Relaxed structures: SnGe

One point defect at a time was put into SnGe: Ge vacancy (site 1 of 7); Sn vacancy (site 4 of 7). The perfect cell has 42 atoms. Its lattice was held, and the atoms relaxed.

A neutral Ge vacancy (site 1 of 7) in SnGe (R3m), 42-atom cell, relaxed in r2SCAN:
41
Lattice="0 7.5092 0 -6.5031 3.7546 0 0 -2.5031 24.8563" pbc="T T T"
Ge 0 0 0.044
Ge -2.168 3.755 0.044
Sn -4.335 7.509 1.145
Sn -0.003 0.001 2.68
Sn -2.165 3.755 2.68
Ge -2.369 1.138 3.269
Ge -4.335 5.232 3.27
Ge -6.302 8.647 3.269
Ge -2.214 1.224 5.754
Ge -4.335 5.057 5.755
Ge -6.457 8.733 5.754
Sn -4.335 2.519 6.721
Sn -0.016 2.493 6.72
Sn -2.152 6.248 6.72
Ge -4.335 2.52 9.419
Ge -0.015 2.497 9.418
Ge -2.153 6.252 9.418
Sn -4.335 7.51 10.323
Sn -6.502 3.757 10.364
Sn -2.169 3.757 10.364
Sn -6.498 3.757 13.24
Sn -2.173 3.757 13.24
Sn -4.335 7.499 13.211
Sn -2.176 1.246 14.435
Sn -6.495 8.756 14.435
Sn -4.335 5.011 14.462
Sn -2.169 1.251 17.308
Sn -4.335 5.008 17.345
Sn -6.502 8.76 17.308
Ge -4.335 2.492 18.256
Ge -0.012 2.51 18.256
Ge -2.156 6.264 18.256
Ge -4.335 2.482 20.744
Ge -0.02 2.514 20.744
Ge -2.148 6.269 20.744
Sn -6.467 3.776 21.697
Sn -2.204 3.776 21.697
Sn -4.335 7.468 21.696
Ge -0.005 -0.002 24.393
Ge -2.163 3.752 24.393
Ge -4.335 7.514 24.393

A neutral Ge vacancy (site 1 of 7) in SnGe (R3m), 42-atom cell, relaxed in PBEsol:
41
Lattice="0 7.4902 0 -6.4867 3.7451 0 0 -2.4967 24.8085" pbc="T T T"
Ge 0 0.001 0.059
Ge -2.163 3.746 0.059
Sn -4.324 7.492 1.095
Sn 0.001 0 2.707
Sn -2.163 3.746 2.707
Ge -2.407 1.107 3.232
Ge -4.324 5.276 3.235
Ge -6.242 8.598 3.232
Ge -2.205 1.223 5.718
Ge -4.324 5.041 5.721
Ge -6.444 8.713 5.718
Sn -4.324 2.511 6.696
Sn -0.016 2.487 6.695
Sn -2.147 6.232 6.695
Ge -4.324 2.516 9.389
Ge -0.018 2.489 9.389
Ge -2.144 6.234 9.389
Sn -6.485 3.748 10.341
Sn -2.164 3.748 10.341
Sn -4.324 7.49 10.289
Sn -6.48 3.748 13.207
Sn -2.169 3.748 13.207
Sn -4.324 7.479 13.169
Sn -2.173 1.241 14.414
Sn -4.324 5.001 14.445
Sn -6.476 8.731 14.414
Sn -2.164 1.248 17.279
Sn -4.324 4.996 17.319
Sn -6.485 8.738 17.279
Ge -4.324 2.485 18.231
Ge -0.013 2.503 18.231
Ge -2.149 6.249 18.231
Ge -4.324 2.474 20.719
Ge -0.021 2.508 20.719
Ge -2.141 6.253 20.719
Sn -6.452 3.765 21.675
Sn -2.197 3.765 21.675
Sn -4.324 7.45 21.672
Ge -0.002 0 24.368
Ge -2.16 3.745 24.368
Ge -4.324 7.492 24.366

A neutral Sn vacancy (site 4 of 7) in SnGe (R3m), 42-atom cell, relaxed in r2SCAN:
41
Lattice="0 7.5092 0 -6.5031 3.7546 0 0 -2.5031 24.8563" pbc="T T T"
Sn -2.166 3.752 2.644
Sn -4.337 7.506 2.644
Sn 0 0 2.65
Ge -2.172 1.251 3.564
Ge -4.332 5.005 3.564
Ge 0 5.002 3.564
Ge -2.171 1.248 6.042
Ge -4.332 5.003 6.042
Ge 0 4.995 6.042
Sn -4.348 2.504 6.962
Sn 0 2.482 6.965
Sn -2.155 6.258 6.962
Ge 0 2.448 9.643
Ge -4.375 2.516 9.636
Ge -2.128 6.271 9.636
Sn -2.169 3.746 10.487
Sn -4.334 7.501 10.487
Sn 0 -0.013 10.745
Sn -2.173 3.759 13.354
Sn -4.33 7.514 13.354
Sn -1.665 0.973 14.172
Sn -4.839 4.728 14.172
Sn 0 5.586 14.158
Sn -2.153 1.251 17.038
Sn -4.35 5.006 17.038
Sn 0 5.031 17.032
Ge -4.338 2.512 17.982
Ge 0 2.51 17.982
Ge -2.165 6.266 17.982
Ge -4.322 2.499 20.459
Ge 0 2.523 20.459
Ge -2.181 6.254 20.459
Sn 0 0.004 21.354
Sn -2.168 3.758 21.388
Sn -4.335 7.513 21.388
Ge 0 0.001 24.052
Ge -2.168 3.755 24.072
Ge -4.335 7.51 24.072
Ge -2.166 1.251 24.814
Ge -4.337 5.006 24.814
Ge 0 5.009 24.817

A neutral Sn vacancy (site 4 of 7) in SnGe (R3m), 42-atom cell, relaxed in PBEsol:
41
Lattice="0 7.4902 0 -6.4867 3.7451 0 0 -2.4967 24.8085" pbc="T T T"
Sn -2.161 3.745 2.639
Sn -4.326 7.49 2.639
Sn 0 0.003 2.651
Ge -2.168 1.251 3.571
Ge -4.319 4.996 3.571
Ge 0 4.99 3.571
Ge -2.17 1.249 6.053
Ge -4.317 4.994 6.053
Ge 0 4.978 6.053
Sn -4.342 2.501 6.986
Sn 0 2.472 6.992
Sn -2.145 6.246 6.986
Ge 0 2.415 9.667
Ge -4.391 2.527 9.66
Ge -2.096 6.273 9.66
Sn -2.165 3.739 10.484
Sn -4.322 7.484 10.484
Sn 0 -0.01 10.878
Sn -2.171 3.747 13.342
Sn -4.316 7.492 13.342
Sn -1.629 0.952 14.09
Sn -4.858 4.697 14.09
Sn 0 5.596 14.079
Sn 0 5.014 16.948
Sn -2.15 1.248 16.953
Sn -4.337 4.993 16.953
Ge -4.329 2.505 17.91
Ge 0 2.5 17.911
Ge -2.158 6.25 17.91
Ge -4.31 2.491 20.392
Ge 0 2.516 20.393
Ge -2.177 6.236 20.392
Sn 0 0.002 21.296
Sn -2.162 3.747 21.335
Sn -4.325 7.493 21.335
Ge 0 0 23.999
Ge -2.162 3.746 24.021
Ge -4.325 7.491 24.021
Ge -2.161 1.248 24.759
Ge -4.326 4.993 24.759
Ge 0 4.997 24.766
